Relaxed structures: Rb2NaRuF6

One point defect at a time was put into Rb2NaRuF6: F vacancy; F interstitial; Cu interstitial. The perfect cell has 30 atoms. Its lattice was held, and the atoms relaxed.

Rb2NaRuF6 (Fm-3m), spin-polarized, relaxed in PBEsol:
{"group": "Fm-3m", "cell": {"a": 8.495}, "sites": [["F", "24e", 0, 0, 0.2652], ["Na", "4a", 0, 0, 0], ["Rb", "8c", 0.25, 0.25, 0.25], ["Ru", "4b", 0, 0, 0.5]]}

A neutral F vacancy in Rb2NaRuF6 (Fm-3m), 30-atom cell, spin-polarized, relaxed in PBEsol:
29
Lattice="0 4.2476 -4.2476 0 4.2476 4.2476 12.7427 0 -4.2476" pbc="T T T"
F 8.517 4.248 -6.503
F 8.517 1.992 -4.248
Ru 4.122 4.248 -4.248
F 6.313 4.248 -4.248
Na 8.51 4.248 -4.248
F 10.8 4.248 -4.248
F 8.517 6.503 -4.248
F 4.124 4.248 -2.263
Rb 2.092 2.124 -2.124
Rb 6.41 2.124 -2.124
Rb 10.63 2.124 -2.124
Rb 2.092 6.371 -2.124
Rb 6.41 6.371 -2.124
Rb 10.63 6.371 -2.124
F 0.084 4.248 -2.024
F 8.517 4.248 -1.992
F 4.124 1.985 0
F 0.084 2.224 0
Ru 0.059 4.248 0
F 2.045 4.248 0
Na 4.257 4.248 0
F 6.484 4.248 0
Ru 8.499 4.248 0
F 10.498 4.248 0
Na 12.648 4.248 0
F 0.084 6.272 0
F 4.124 6.51 0
F 0.084 4.248 2.024
F 4.124 4.248 2.263

A neutral F vacancy in Rb2NaRuF6 (Fm-3m), 30-atom cell, spin-polarized, relaxed in r2SCAN:
29
Lattice="0 4.2472 -4.2472 0 4.2472 4.2472 12.7417 0 -4.2472" pbc="T T T"
F 8.522 4.247 -6.512
F 8.522 1.983 -4.247
Ru 4.109 4.247 -4.247
F 6.335 4.247 -4.247
Na 8.508 4.247 -4.247
F 10.791 4.247 -4.247
F 8.522 6.512 -4.247
F 4.116 4.247 -2.247
Rb 2.103 2.124 -2.124
Rb 6.351 2.124 -2.124
Rb 10.666 2.124 -2.124
Rb 2.103 6.371 -2.124
Rb 6.351 6.371 -2.124
Rb 10.666 6.371 -2.124
F 0.088 4.247 -2.036
F 8.522 4.247 -1.983
F 4.116 2 0
F 0.088 2.211 0
Ru 0.058 4.247 0
F 2.042 4.247 0
Na 4.251 4.247 0
F 6.453 4.247 0
Ru 8.503 4.247 0
F 10.535 4.247 0
Na 12.662 4.247 0
F 0.088 6.284 0
F 4.116 6.494 0
F 0.088 4.247 2.036
F 4.116 4.247 2.247

A neutral F interstitial in Rb2NaRuF6 (Fm-3m), 30-atom cell, spin-polarized, relaxed in PBEsol:
{"group": "Fmm2", "cell": {"a": 8.495, "b": 25.485, "c": 8.495}, "sites": [["F", "4a", 0, 0, 0.0263], ["F", "8c", 0, 0.0437, 0.6055], ["F", "8c", 0, 0.075, 0.8589], ["F", "8c", 0, 0.0906, 0.3169], ["F", "8c", 0, 0.1674, 0.5587], ["F", "8c", 0, 0.1709, 0.0888], ["F", "8c", 0, 0.246, 0.3274], ["F", "8d", 0.2374, 0, 0.7993], ["F", "16e", 0.2357, 0.1684, 0.3245], ["Na", "4a", 0, 0, 0.3566], ["Na", "8c", 0, 0.1659, 0.821], ["Rb", "8b", 0.25, 0.25, 0.0737], ["Rb", "16e", 0.2302, 0.0891, 0.0767], ["Ru", "4a", 0, 0, 0.7962], ["Ru", "8c", 0, 0.1683, 0.3244]]}

A neutral F interstitial in Rb2NaRuF6 (Fm-3m), 30-atom cell, spin-polarized, relaxed in r2SCAN:
{"group": "Fmm2", "cell": {"a": 8.494, "b": 25.483, "c": 8.494}, "sites": [["F", "4a", 0, 0, 0.0249], ["F", "8c", 0, 0.0435, 0.6031], ["F", "8c", 0, 0.0751, 0.8562], ["F", "8c", 0, 0.0905, 0.3166], ["F", "8c", 0, 0.1674, 0.559], ["F", "8c", 0, 0.171, 0.0917], ["F", "8c", 0, 0.2458, 0.3293], ["F", "8d", 0.2383, 0, 0.7982], ["F", "16e", 0.2405, 0.1683, 0.3258], ["Na", "4a", 0, 0, 0.3537], ["Na", "8c", 0, 0.1661, 0.8225], ["Rb", "8b", 0.25, 0.25, 0.0759], ["Rb", "16e", 0.2308, 0.0895, 0.0751], ["Ru", "4a", 0, 0, 0.794], ["Ru", "8c", 0, 0.1682, 0.3261]]}

A neutral Cu interstitial in Rb2NaRuF6 (Fm-3m), 30-atom cell, spin-polarized, relaxed in PBEsol:
31
Lattice="0 4.2476 -4.2476 0 4.2476 4.2476 12.7427 0 -4.2476" pbc="T T T"
F 8.468 4.518 -6.479
F 8.468 2.019 -4.554
F 2.196 4.26 -4.273
Ru 4.174 4.26 -4.273
F 6.189 4.259 -4.274
Na 8.468 4.257 -4.278
F 10.747 4.259 -4.274
F 8.468 6.492 -4.006
F 4.151 4.308 -2.256
Cu 8.468 2.125 -2.164
Rb 6.241 6.383 -2.152
Rb 10.696 6.383 -2.152
Rb 2.041 2.137 -2.149
Rb 5.738 2.139 -2.146
Rb 11.198 2.139 -2.146
F 8.468 3.98 -2.08
Rb 2.153 6.384 -2.149
F 0.04 4.213 -2.043
F 0.042 2.243 -0.069
F 4.152 6.491 -0.069
F 4.149 2.029 0.018
Ru 0.02 4.26 -0.026
F 1.998 4.26 -0.026
Na 4.187 4.261 -0.025
F 6.448 4.254 -0.032
Ru 8.468 4.253 -0.032
F 10.489 4.254 -0.032
F 0.045 6.277 0.018
F 0.043 4.308 1.991
F 4.154 4.213 2.205
Na 0.006 4.261 4.222
